Relaxed structures: ScAuSn

One point defect at a time was put into ScAuSn: Sc vacancy; Sn-on-Sc antisite; Sn-on-Au antisite. The perfect cell has 24 atoms. Its lattice was held, and the atoms relaxed.

A neutral Sc vacancy in ScAuSn (F-43m), 24-atom cell, relaxed in PBEsol (VASP):
{"group": "F-43m", "cell": {"a": 12.84}, "sites": [["Au", "16e", 0.1245, 0.1245, 0.6245], ["Au", "16e", 0.1261, 0.1261, 0.1261], ["Sc", "4c", 0.25, 0.25, 0.25], ["Sc", "24f", 0, 0, 0.2484], ["Sn", "4a", 0, 0, 0], ["Sn", "4b", 0, 0, 0.5], ["Sn", "24g", 0.0044, 0.25, 0.75]]}

A neutral Sn-on-Sc antisite in ScAuSn (F-43m), 24-atom cell, relaxed in PBEsol (VASP):
{"group": "F-43m", "cell": {"a": 12.84}, "sites": [["Au", "16e", 0.1231, 0.1231, 0.6231], ["Au", "16e", 0.1244, 0.1244, 0.1244], ["Sc", "4c", 0.25, 0.25, 0.25], ["Sc", "24f", 0, 0, 0.2495], ["Sn", "4a", 0, 0, 0], ["Sn", "4b", 0, 0, 0.5], ["Sn", "4d", 0.25, 0.25, 0.75], ["Sn", "24g", 0.003, 0.25, 0.25]]}

A neutral Sn-on-Au antisite in ScAuSn (F-43m), 24-atom cell, spin-polarized, relaxed in PBEsol (VASP):
{"group": "F-43m", "cell": {"a": 12.84}, "sites": [["Au", "4c", 0.25, 0.25, 0.25], ["Au", "24f", 0, 0, 0.2491], ["Sc", "16e", 0.1193, 0.1193, 0.8807], ["Sc", "16e", 0.126, 0.126, 0.374], ["Sn", "4d", 0.25, 0.25, 0.75], ["Sn", "16e", 0.1194, 0.1194, 0.6194], ["Sn", "16e", 0.1261, 0.1261, 0.1261]]}
